Relaxed structures: CsO4Cl

Biaxial strain was applied to CsO4Cl in the (001) plane. Positive strain is tensile. The atoms and the rest of the lattice relaxed, so that the only stress is the imposed one.

CsO4Cl (F-43m), +0.8% biaxial strain in the (001) plane, relaxed in PBE (VASP):
{"group": "I-4m2", "cell": {"a": 5.762, "c": 8.05}, "sites": [["Cl", "2c", 0, 0.5, 0.25], ["Cs", "2d", 0, 0.5, 0.75], ["O", "8i", 0, 0.2921, 0.1448]]}

CsO4Cl (F-43m), +1.6% biaxial strain in the (001) plane, relaxed in PBE (VASP):
{"group": "I-4m2", "cell": {"a": 5.807, "c": 8.02}, "sites": [["Cl", "2d", 0, 0.5, 0.75], ["Cs", "2c", 0, 0.5, 0.25], ["O", "8i", 0, 0.2937, 0.8556]]}

CsO4Cl (F-43m), +2.4% biaxial strain in the (001) plane, relaxed in PBE (VASP):
{"group": "I-4m2", "cell": {"a": 5.853, "c": 7.989}, "sites": [["Cl", "2c", 0, 0.5, 0.25], ["Cs", "2d", 0, 0.5, 0.75], ["O", "8i", 0, 0.2953, 0.144]]}

CsO4Cl (F-43m), +2.4% biaxial strain in the (001) plane, other dimensions held, relaxed in PBE (VASP):
{"group": "I-4m2", "cell": {"a": 5.853, "c": 8.083}, "sites": [["Cl", "2c", 0, 0.5, 0.25], ["Cs", "2d", 0, 0.5, 0.75], ["O", "8i", 0, 0.2953, 0.1452]]}
